Relaxed structures: Ta3NbO10

One point defect at a time was put into Ta3NbO10: O vacancy (site 8 of 10); Nb-on-Ta antisite (site 3 of 3). The perfect cell has 28 atoms. Its lattice was held, and the atoms relaxed.

Ta3NbO10 (Pm), relaxed in PBEsol (VASP):
{"group": "Pm", "cell": {"a": 6.789, "b": 3.861, "c": 7.685, "beta": 106.47}, "sites": [["Nb", "1b", 0.7872, 0.5, 0.8228], ["O", "1a", 0.1979, 0, 0.176], ["O", "1a", 0.2086, 0, 0.6746], ["O", "1a", 0.7979, 0, 0.3249], ["O", "1a", 0.8045, 0, 0.823], ["O", "1b", 0.1271, 0.5, 0.4067], ["O", "1b", 0.1336, 0.5, 0.9085], ["O", "1b", 0.4993, 0.5, 0.2516], ["O", "1b", 0.5005, 0.5, 0.7507], ["O", "1b", 0.8684, 0.5, 0.0913], ["O", "1b", 0.8726, 0.5, 0.5936], ["Ta", "1b", 0.2033, 0.5, 0.6769], ["Ta", "1b", 0.207, 0.5, 0.1765], ["Ta", "1b", 0.792, 0.5, 0.323]]}

A neutral O vacancy (site 8 of 10) in Ta3NbO10 (Pm), 28-atom cell, relaxed in PBEsol (VASP):
27
Lattice="0 -7.7222 0 6.789 -3.8611 -0.0525 -2.1222 3.8611 7.3857" pbc="T T T"
O 5.687 -7.722 0.629
O 5.66 -3.861 0.628
Nb 1.062 -7.722 1.29
O 0.917 -5.791 1.311
Nb 1.056 -3.861 1.286
O 0.917 -1.931 1.311
O 2.862 -3.861 1.779
O 2.838 -7.722 1.854
Ta 4.722 -7.722 2.352
Ta 4.714 -3.861 2.355
O 4.635 -5.805 2.489
O 4.635 -1.917 2.489
O -0.033 -3.861 3.012
O -0.015 0 2.992
O 4.691 -3.861 4.344
O -0.059 -5.788 4.998
Ta -0.039 -3.861 4.98
O -0.059 -1.934 4.998
Ta 0.008 0 4.974
O 1.876 0 5.358
O 1.823 -3.861 5.537
O 3.75 -5.804 5.949
O 3.75 -1.918 5.949
Ta 3.645 -3.861 6.029
Ta 3.667 0 6.029
O -1.04 -3.861 6.697
O -0.998 0 6.71

A neutral Nb-on-Ta antisite (site 3 of 3) in Ta3NbO10 (Pm), 28-atom cell, relaxed in PBEsol (VASP):
28
Lattice="0 -7.7222 0 6.789 -3.8611 -0.0525 -2.1222 3.8611 7.3857" pbc="T T T"
O 5.693 -7.722 0.632
O 5.698 -3.861 0.634
Nb 1.068 -7.722 1.305
O 0.957 -5.792 1.299
Nb 1.073 -3.861 1.287
O 0.957 -1.93 1.299
O 2.863 -7.722 1.819
O 2.869 -3.861 1.794
Ta 4.726 -7.722 2.341
O 4.689 -5.792 2.36
Ta 4.724 -3.861 2.353
O 4.689 -1.93 2.36
O 0.013 -3.861 2.998
O 0.002 0 3.001
O 4.67 -7.722 4.337
O 4.64 -3.861 4.328
O -0.082 -5.802 4.985
Ta -0.019 -3.861 4.985
O -0.082 -1.92 4.985
Nb 0.004 0 4.994
O 1.806 -3.861 5.496
O 1.815 0 5.497
O 3.671 -5.793 6.048
Ta 3.645 -3.861 6.034
O 3.671 -1.929 6.048
Ta 3.654 0 6.048
O -1.035 -3.861 6.704
O -1.047 0 6.698
